Relaxed structures: CdI2

In a sheet of CdI2, a fraction x of the Cd atoms was replaced by Mg. Every composition used one cell of 12 atoms with 4 of these sites, and the atoms and the in-plane lattice relaxed.

A sheet of MgCd3I8, relaxed in PBE (Quantum ESPRESSO):
12
Lattice="8.6049 0 0 -4.3025 7.4521 0 0 0 16.4103" pbc="T T F"
I 2.104 1.214 6.5
I 6.501 1.214 6.5
I 0 4.968 6.481
I 4.302 5.023 6.5
Mg 0 0 8.205
Cd 4.302 0 8.205
Cd -2.151 3.726 8.205
Cd 2.151 3.726 8.205
I 0 2.429 9.91
I 4.302 2.484 9.929
I -2.199 6.238 9.91
I 2.199 6.238 9.91

A sheet of MgCdI4, relaxed in PBE (Quantum ESPRESSO):
12
Lattice="8.5463 -0.0081 0 -4.2802 7.3973 0 0 0 16.3437" pbc="T T F"
I 6.455 1.199 6.463
I 2.088 1.257 6.483
I 0.042 4.902 6.463
I 4.221 4.952 6.483
Mg 0 0 8.172
Cd 4.273 -0.004 8.172
Cd -2.14 3.699 8.172
Mg 2.133 3.695 8.172
I 0.045 2.437 9.86
I 4.224 2.487 9.881
I 2.178 6.132 9.86
I -2.189 6.19 9.881

A sheet of Mg3CdI8, relaxed in PBE (Quantum ESPRESSO):
12
Lattice="8.4781 0 0 -4.2391 7.3423 0 0 0 16.2772" pbc="T T F"
I 6.359 1.171 6.447
I 0.046 4.921 6.447
I 4.193 4.921 6.447
I 2.12 1.224 6.469
Mg 0 0 8.139
Mg 4.239 0 8.139
Cd -2.12 3.671 8.139
Mg 2.12 3.671 8.139
I 0.046 2.421 9.831
I 4.193 2.421 9.831
I 2.12 6.119 9.808
I -2.12 6.172 9.831
